Relaxed structures: CrFe5Pd2

In CrFe5Pd2, a fraction x of the Cr atoms was replaced by V. Every composition used one cell of 16 atoms with 2 of these sites, and the atoms and the lattice relaxed.

VFe5Pd2 (I4/mmm), spin-polarized, relaxed in PBEsol (doubtful):
{"group": "I4/mmm", "cell": {"a": 3.876, "c": 12.985}, "sites": [["Fe", "2b", 0, 0, 0.5], ["Fe", "8g", 0, 0.5, 0.1123], ["Pd", "4e", 0, 0, 0.2504], ["V", "2a", 0, 0, 0]]}
